Relaxed structures: Rb2TeSOF4

In Rb2TeSOF4, every Rb atom was replaced by Na, K or Cs. Each began in the structure of Rb2TeSOF4, and the atoms and the lattice relaxed within its symmetry.

Rb2TeSOF4 (Cm), relaxed in OFR2 (VASP):
{"group": "Cm", "cell": {"a": 11.176, "b": 6.161, "c": 5.113, "beta": 92.81}, "sites": [["F", "4b", 0.0759, 0.2296, 0.2242], ["F", "4b", 0.4485, 0.2655, 0.7519], ["O", "2a", 0.1511, 0, 0.8225], ["Rb", "2a", 0.1481, 0.5, 0.68], ["Rb", "2a", 0.3093, 0, 0.3763], ["S", "2a", 0.3323, 0.5, 0.1833], ["Te", "2a", 0.0104, 0, 0.9857]]}

Na2TeSOF4 (Cm), unstable to distortion according to a learned potential, relaxed in PBEsol (our DFT code):
{"group": "Cm", "cell": {"a": 11.354, "b": 5.679, "c": 5.317, "beta": 115.17}, "sites": [["F", "4b", 0.0538, 0.267, 0.7871], ["F", "4b", 0.3841, 0.2672, 0.0451], ["Na", "2a", 0.2211, 0.5, 0.1126], ["Na", "2a", 0.4315, 0, 0.4043], ["O", "2a", 0.3425, 0.5, 0.5756], ["S", "2a", 0.1523, 0, 0.3308], ["Te", "2a", 0.4768, 0.5, 0.9124]]}

Na2TeSOF4 (Cm), unstable to distortion according to a learned potential, relaxed in OFR2 (VASP):
{"group": "Cm", "cell": {"a": 11.12, "b": 5.581, "c": 5.246, "beta": 113.69}, "sites": [["F", "4b", 0.0582, 0.2695, 0.7874], ["F", "4b", 0.3809, 0.2626, 0.0417], ["Na", "2a", 0.2198, 0.5, 0.1166], ["Na", "2a", 0.4291, 0, 0.4087], ["O", "2a", 0.3454, 0.5, 0.5719], ["S", "2a", 0.1498, 0, 0.3328], ["Te", "2a", 0.4777, 0.5, 0.9118]]}

K2TeSOF4 (Cm), relaxed in PBEsol (our DFT code) (doubtful: two programs disagree under PBEsol):
{"group": "Cm", "cell": {"a": 12.587, "b": 5.669, "c": 5.475, "beta": 109.7}, "sites": [["F", "4b", 0.0577, 0.2531, 0.2602], ["F", "4b", 0.4074, 0.2599, 0.7488], ["K", "2a", 0.1951, 0.5, 0.6661], ["K", "2a", 0.3789, 0, 0.3143], ["O", "2a", 0.3687, 0.5, 0.1235], ["S", "2a", 0.139, 0, 0.8686], ["Te", "2a", 0.488, 0.5, 0.0095]]}

Cs2TeSOF4 (Cm), relaxed in PBEsol (our DFT code):
{"group": "Cm", "cell": {"a": 11.491, "b": 6.524, "c": 5.37, "beta": 90.99}, "sites": [["Cs", "2a", 0.1525, 0.5, 0.6921], ["Cs", "2a", 0.3103, 0, 0.372], ["F", "4b", 0.0729, 0.2183, 0.2065], ["F", "4b", 0.4487, 0.2808, 0.7637], ["O", "2a", 0.1463, 0, 0.8208], ["S", "2a", 0.3376, 0.5, 0.1902], ["Te", "2a", 0.0101, 0, 0.9845]]}

Cs2TeSOF4 (Cm), relaxed in OFR2 (VASP):
{"group": "Cm", "cell": {"a": 11.388, "b": 6.499, "c": 5.291, "beta": 91.69}, "sites": [["Cs", "2a", 0.151, 0.5, 0.6875], ["Cs", "2a", 0.314, 0, 0.369], ["F", "4b", 0.0741, 0.2206, 0.2099], ["F", "4b", 0.4462, 0.2803, 0.7618], ["O", "2a", 0.1469, 0, 0.8195], ["S", "2a", 0.3378, 0.5, 0.1949], ["Te", "2a", 0.0097, 0, 0.9858]]}

K2TeSOF4 (Cm), held on the lattice of Rb2TeSOF4, relaxed in r2SCAN (our DFT code):
{"group": "Cm", "cell": {"a": 11.385, "b": 6.203, "c": 5.151, "beta": 93.06}, "sites": [["F", "4b", 0.0774, 0.2206, 0.2247], ["F", "4b", 0.4567, 0.2634, 0.7517], ["K", "2a", 0.1392, 0.5, 0.6809], ["K", "2a", 0.2956, 0, 0.3952], ["O", "2a", 0.1501, 0, 0.8235], ["S", "2a", 0.3341, 0.5, 0.1655], ["Te", "2a", 0.0127, 0, 0.982]]}

K2TeSOF4 (Cm), held on the lattice of Rb2TeSOF4, relaxed in PBEsol (our DFT code):
{"group": "Cm", "cell": {"a": 11.311, "b": 6.196, "c": 5.18, "beta": 92.93}, "sites": [["F", "4b", 0.0785, 0.2234, 0.2234], ["F", "4b", 0.4551, 0.2625, 0.752], ["K", "2a", 0.1401, 0.5, 0.6988], ["K", "2a", 0.2946, 0, 0.3752], ["O", "2a", 0.152, 0, 0.8239], ["S", "2a", 0.3334, 0.5, 0.1693], ["Te", "2a", 0.0127, 0, 0.9819]]}

K2TeSOF4 (Cm), held on the lattice of Rb2TeSOF4, relaxed in OFR2 (VASP):
{"group": "Cm", "cell": {"a": 11.178, "b": 6.161, "c": 5.112, "beta": 92.84}, "sites": [["F", "4b", 0.0778, 0.225, 0.2282], ["F", "4b", 0.454, 0.2608, 0.7499], ["K", "2a", 0.1412, 0.5, 0.6823], ["K", "2a", 0.2992, 0, 0.3851], ["O", "2a", 0.1537, 0, 0.8229], ["S", "2a", 0.3302, 0.5, 0.1702], ["Te", "2a", 0.0121, 0, 0.9832]]}
